Relaxed structures: SbBO3

Sheets with different numbers of (001) layers were taken from layered SbBO3, stacked as in the bulk. Indices refer to the conventional cell of the ordered crystal (P-1). Each sheet stands free in vacuum, and its atoms and in-plane lattice relaxed.

SbBO3 (P-1), relaxed in rVV10:
{"group": "P-1", "cell": {"a": 4.632, "b": 4.877, "c": 6.517, "alpha": 87.3, "beta": 71.16, "gamma": 87.36}, "sites": [["B", "2i", 0.3438, 0.2085, 0.2104], ["O", "2i", 0.1795, 0.3475, 0.0906], ["O", "2i", 0.3442, 0.9264, 0.23], ["O", "2i", 0.4949, 0.3523, 0.3231], ["Sb", "2i", 0.2661, 0.2937, 0.7599]]}

A sheet of SbBO3 (P-1), 1 layer, relaxed in rVV10:
10
Lattice="4.6024 -0.0346 0 -0.2603 4.8184 0 0 0 16.9826" pbc="T T F"
O 2.752 3.202 6.571
Sb 3.725 1.486 6.989
O 1.93 0.43 7.147
B 1.748 3.877 7.228
O 0.753 3.183 7.945
O 3.589 1.601 9.037
B 2.594 0.907 9.755
O 2.412 4.354 9.836
Sb 0.617 3.298 9.994
O 1.59 1.582 10.412

A sheet of SbBO3 (P-1), 2 layers, relaxed in rVV10:
20
Lattice="4.6122 -0.0202 0 -0.2459 4.8412 0 0 0 23.1498" pbc="T T F"
O 2.706 3.258 6.523
Sb 3.663 1.545 6.97
O 1.884 0.468 7.12
B 1.704 3.934 7.19
O 0.721 3.243 7.913
O 3.485 1.715 9.014
B 2.49 1.052 9.743
O 2.288 4.527 9.868
Sb 0.492 3.479 9.965
O 1.515 1.765 10.428
O 0.746 3.271 12.722
Sb 1.768 1.558 13.185
O 4.585 0.49 13.282
B 4.383 3.965 13.406
O 3.388 3.302 14.136
O 1.539 1.794 15.237
B 0.556 1.102 15.96
O 0.376 4.568 16.03
Sb 3.209 3.472 16.18
O 4.166 1.758 16.627

A sheet of SbBO3 (P-1), 4 layers, relaxed in rVV10:
40
Lattice="4.6201 -0.0192 0 -0.2454 4.8499 0 0 0 35.4841" pbc="T T F"
O 2.668 3.477 6.514
Sb 3.622 1.76 6.957
O 1.844 0.68 7.107
B 1.664 4.154 7.177
O 0.679 3.462 7.897
O 3.447 1.926 9.001
B 2.45 1.263 9.729
Sb 0.45 3.695 9.949
O 2.247 4.746 9.858
O 1.474 1.978 10.41
O 0.656 3.429 12.684
O 4.492 0.633 13.248
Sb 1.665 1.71 13.153
B 4.289 4.113 13.368
O 3.306 3.444 14.095
O 1.398 1.97 15.204
B 0.414 1.302 15.931
Sb 3.037 3.707 16.146
O 0.209 4.783 16.051
O 4.05 1.989 16.617
O 3.237 3.45 18.867
Sb 4.25 1.732 19.338
O 2.457 0.675 19.433
B 2.252 4.156 19.553
O 1.269 3.488 20.28
O 3.981 1.995 21.39
B 2.998 1.326 22.116
O 2.794 4.806 22.236
Sb 1.002 3.748 22.332
O 2.01 2.03 22.8
O 1.193 3.48 25.074
Sb 2.216 1.763 25.535
O 0.419 0.712 25.626
B 0.216 4.196 25.755
O 3.84 3.513 26.483
O 1.987 1.997 27.587
B 1.002 1.304 28.307
O 0.822 4.778 28.377
Sb 3.665 3.679 28.527
O -0.002 1.981 28.97
